Crystal record: LuAuSi (F-43m)

This crystal was derived from LuAuSn (F-43m) by replacing Sn by Si.

VASP relaxed the cell in PBE, with PBE PAW potentials (Si, Lu, Au), a 500 eV cutoff, Gaussian smearing of 0.1 eV. A copy was also relaxed with the machine-learned potential PET-OMat-S and r2SCAN (VASP).

Computing times, on virtual CPUs of a shared server
Method | k-points | Work | Runs | Total CPU time
PBE (VASP) | 10×10×10 | 6 cells of 3 atoms, relaxed, with phonons and elastic constants | 90 | 4.7 h
r2SCAN (VASP) | 10×10×10 | 6 cells of 3 atoms, relaxed, with phonons | 36 | 5.4 h
PET-OMat-S | n/a | 6 cells of 3 atoms, relaxed, with phonons and elastic constants | 83 | 0.4 min
This crystal was computed as one of a series. A total includes any relaxation, mostly from another method's geometry, and further runs for band edges, spin states, other properties or references, whose cells and meshes can differ.

Cubic, F-43m (No. 216), with a = 6.373 Å
Si 4a (0, 0, 0)
Lu 4b (0, 0, 1/2)
Au 4d (1/4, 1/4, 3/4)

Property | PBE | PET-OMat-S | r2SCAN
Band gap (eV) | 0.18 | n/a | 0.30
Formation energy (eV/atom) | −0.628 | −0.682 | n/a
Volume per atom (Å³) | 21.57 | 21.33 | 21.15
Bulk modulus (GPa) | 97 | 98 | n/a
Shear modulus (GPa) | 35 | 34 | n/a
Debye temperature from elasticity (K) | 220 | 217 | n/a
Highest TO phonon at Γ (cm⁻¹) | 213 | 209 | 221

A sample of this composition has been made, with a cell that fits P-6m2 (Fornasini et al., 1992).

At 0 K, PBE finds no imaginary vibration at the zone centre.